Computed properties of LaLuO3 (P2/c)

This crystal was built from La2O3 (C2/m) by making a 2 + 2 superlattice of La and Lu (11-20) planes.

Method
Structure relaxed by HSE06 in our DFT code. Also run on that structure: the hybrid DD-r2SCANH+SOC (our DFT code). Relaxed separately: r2SCAN (our DFT code).

Computing times, on virtual CPUs of a shared AMD EPYC server
Method | k-points | One run
HSE06 (our DFT code) | 4×3×3 | 3.1 min on 2 CPUs
r2SCAN (our DFT code) | 4×3×3 | 74 s on 1 CPU
TPSS (VASP) | 4×3×3 | not given
DD-r2SCANH+SOC (our DFT code) | 2×2×2 | 6.9 min on 6 CPUs
HSE06+BSE (VASP) | 3×3×3 | not given
One run is the wall time to compute the 20-atom cell from scratch, at fixed geometry with those k-points, plus any analysis of its bands, orbitals and charges, which differs between methods. One run of DD-r2SCANH+SOC (our DFT code) leaves out the run for its permittivity. The time of a method with +BSE in its name includes its semilocal bands and screening, but not the run whose gap it borrows.

DD-r2SCANH is a dielectric-dependent global hybrid on r2SCAN, whose share of exact exchange is 1/ε∞. By the cell's electronic permittivity in r2SCAN, 1/ε∞ is 22.9%.

Structure
The crystal is monoclinic (P2/c). Its primitive cell in POSCAR format:
LaLuO3
1.0
5.9236 0.0957 0
0.1068 6.5981 0
0 0 7.432
O Lu La
12 4 4
Direct
0 0 0.0255
0 0 0.4638
0 0.5 0.2245
0 0.5 0.7862
0.3613 0.661 0.0126
0.3432 0.6747 0.4881
0.3613 0.161 0.2374
0.3432 0.1747 0.7619
0.6387 0.339 0.0126
0.6568 0.3253 0.4881
0.6387 0.839 0.2374
0.6568 0.8253 0.7619
0.7478 0.6492 0.0075
0.7478 0.1492 0.2425
0.2522 0.3508 0.0075
0.2522 0.8508 0.2425
0.7562 0.6672 0.4885
0.7562 0.1672 0.7615
0.2438 0.3328 0.4885
0.2438 0.8328 0.7615

Stability
At 0 K, PBEsol in our DFT code finds it unstable, with imaginary vibration at the zone centre (down to 47i cm⁻¹).

Properties
Property | Method and value
Band gap (eV) | HSE06 gives 5.32, r2SCAN gives 4.14, DD-r2SCANH+SOC gives 6.15
Formation energy (eV/atom) | HSE06 gives −3.536, r2SCAN gives −3.713
Volume per atom (Å³) | HSE06 gives 14.52, r2SCAN gives 14.50
Harmonic-mean electron mass (m_e) | HSE06 gives 1.451, r2SCAN gives 1.643

In HSE06 the gap is indirect. Excitons were added by the Bethe-Salpeter equation (HSE06+BSE, in VASP), on PBEsol bands moved rigidly to the gap of HSE06. The equation's k-mesh and limited bands can put its refractive index 5% off, or 10% near the absorption edge. HSE06's gap is often 1 to 3 eV too narrow in a wide-gap crystal, and about 1 eV in a thin film, which puts the excitons too low by as much, and an index up to 15% too high. In HSE06+BSE, the mean refractive index at 589 nm is 2.17.

Experiment
A sample of this composition has been made, with a cell that fits P-3m1 (Tromm et al., 2016).